Crystal record: Mo3Ru2Cu3 (Amm2)

This crystal was built from Mo3Rh2Cu3 (Amm2; itself made from RhCu3 by substitution) by replacing Rh by Ru.

Our DFT code relaxed the cell in PBEsol, with our DFT code's soft PAW datasets, plane waves to 420 eV, Gaussian smearing of 0.1 eV. That geometry also served for the hybrid HSE06 (our DFT code). A copy was also relaxed with the machine-learned potential PET-MAD-S 1.6.

Computing times, on virtual CPUs of a shared Intel Xeon server
Method | k-points | One run
PBEsol (our DFT code) | 8×8×8 | 3.2 min on 1 CPU
r2SCAN (VASP) | 8×8×8 | not given
HSE06 (our DFT code) | 7×7×7 | 3 min on 6 CPUs
PET-MAD-S 1.6 | n/a | under 1 s on 1 CPU
One run is the wall time to compute the 8-atom cell from scratch, at fixed geometry with those k-points, plus any analysis of its bands, orbitals and charges, which differs between methods.

A machine-learned potential finds that this structure, once disturbed, distorts and gains at least 93 meV per atom. HSE06 tends to make a metal's bands too wide and its moments too large, so a GGA is often nearer to measurement. The density of states is a broadened average over interpolated bands, and can be 20% or more from the value at the Fermi level itself.

The crystal is orthorhombic (Amm2). Its primitive cell in fractional coordinates:
a, b, c = 4.294, 5.428, 5.428 Å; α, β, γ = 59.03°, 90°, 90°
Cu 0 0.1491 0.6824
Cu 0 0.6824 0.1491
Cu 0.5 0.8315 0.8315
Mo 0 0.1829 0.1829
Mo 0.5 0.8219 0.3321
Mo 0.5 0.3321 0.8219
Ru 0.5 0.339 0.339
Ru 0 0.6611 0.6611

Property | Method and value
Formation energy (eV/atom) | PBEsol gives 0.261, PET-MAD-S 1.6 gives 0.285
Volume per atom (Å³) | PBEsol gives 13.56, PET-MAD-S 1.6 gives 13.74
Bulk modulus (GPa) | PBEsol gives 240
Density of states at E_F (states/eV per atom) | PBEsol gives 0.84, HSE06 gives 0.58
Shear modulus (GPa) | PBEsol gives 56
Debye temperature from elasticity (K) | PBEsol gives 326

It has no band gap in PBEsol, and the states at the Fermi level are mainly Mo d and Ru d. It has none in HSE06 either.

At 0 K, PBEsol finds no imaginary vibration at the zone centre, though PET-MAD-S 1.6 finds it unstable against strain. In PBEsol it is unstable against its elements.